Relaxed structures: SnCoO2

In SnCoO2, one Sn atom in 7 was replaced by In or Sb. All runs used one cell of 28 atoms, in which the atoms and the lattice relaxed.

SnCoO2 (R-3m), relaxed in PBEsol (VASP):
{"group": "R-3m", "cell": {"a": 2.969, "c": 18.997}, "sites": [["Co", "3b", 0, 0, 0.5], ["O", "6c", 0, 0, 0.119], ["Sn", "3a", 0, 0, 0]]}

In substituting for Sn in SnCoO2 (R-3m), 1 in 7, relaxed in PBEsol (VASP):
{"group": "R-3", "cell": {"a": 7.832, "c": 19.029}, "sites": [["Co", "3b", 0, 0, 0.5], ["Co", "18f", 0.0475, 0.2378, 0.1667], ["In", "3a", 0, 0, 0], ["O", "6c", 0, 0, 0.1194], ["O", "18f", 0.0475, 0.238, 0.7856], ["O", "18f", 0.048, 0.238, 0.5477], ["Sn", "18f", 0.0489, 0.2395, 0.6666]]}

Sb substituting for Sn in SnCoO2 (R-3m), 1 in 7, relaxed in PBEsol (VASP):
{"group": "R-3", "cell": {"a": 7.877, "c": 18.96}, "sites": [["Co", "3b", 0, 0, 0.5], ["Co", "18f", 0.0477, 0.8092, 0.1664], ["O", "6c", 0, 0, 0.1179], ["O", "18f", 0.0471, 0.8091, 0.5477], ["O", "18f", 0.0476, 0.8099, 0.7859], ["Sb", "3a", 0, 0, 0], ["Sn", "18f", 0.0459, 0.8104, 0.6668]]}
